Tetragonal Cd2Hg2ZnSe5 from first principles

The starting structure is a calculated one, made by putting other elements into a structure from the Materials Project or the Crystallography Open Database and relaxing it with the learned potential PET-OMat.

Method
HSE06: hybrid DFT (our DFT code), gave the structure
PET-MAD-S 1.6: machine-learned potential, relaxed for itself
PBEsol: plane-wave DFT (our DFT code), relaxed for itself
SG4: plane-wave DFT (VASP), relaxed for itself

Computing times, on virtual CPUs of a shared AMD EPYC server
Method | k-points | One run
HSE06 (our DFT code) | 6×6×6 | 54 s on 12 CPUs
HSE06 (VASP) | 3×3×3 | not given
PBEsol (our DFT code) | 6×6×6 | 96 s on 1 CPU
r2SCAN (our DFT code) | 6×6×6 | 2 min on 1 CPU
SG4 (VASP) | 6×6×6 | not given
r2SCAN+SOC (our DFT code) | 6×6×6 | 1.8 min on 8 CPUs
HISS (our DFT code) | 3×3×3 | 70 s on 2 CPUs
PET-MAD-S 1.6 | n/a | under 1 s on 1 CPU
One run is the wall time to compute the 10-atom cell from scratch, at fixed geometry with those k-points, plus any analysis of its bands, orbitals and charges, which differs between methods. Semilocal runs correct the energies, forces and stresses of HSE06 (VASP) and HISS (our DFT code) for a coarse k-mesh, and a single run's time leaves them out.

SG4 is a GGA for solids, built on the semiclassical atom's expansion to fourth order.

Structure
The crystal is tetragonal, I-4m2 (No. 119), with a = 4.282 Å, c = 30.483 Å. Its sites are Zn 2a (0, 0, 0); Se 2c (0, 1/2, 1/4), 4f (0, 1/2, 0.0430), 4f (1/2, 0, 0.1459); Cd 4e (0, 0, 0.4054); Hg 4e (0, 0, 0.1980). Zn has 4 Se at 2.51 Å; Cd has 4 Se at 2.65 to 2.66 Å; Hg has 4 Se at 2.66 to 2.67 Å.

Stability
At 0 K, PBEsol finds no imaginary vibration at the zone centre, though local-orbital vdW-DF-cx in the program SIESTA finds a vibration that is very soft or unstable.

Properties
Property | Method and value
Formation energy (eV/atom) | HSE06 gives −0.596, PET-MAD-S 1.6 gives −0.573, PBEsol gives −0.432, SG4 gives −0.397
Bulk modulus (GPa) | PET-MAD-S 1.6 gives 49, PBEsol gives 54, SG4 gives 53
Shear modulus (GPa) | PET-MAD-S 1.6 gives 17, PBEsol gives 17, SG4 gives 16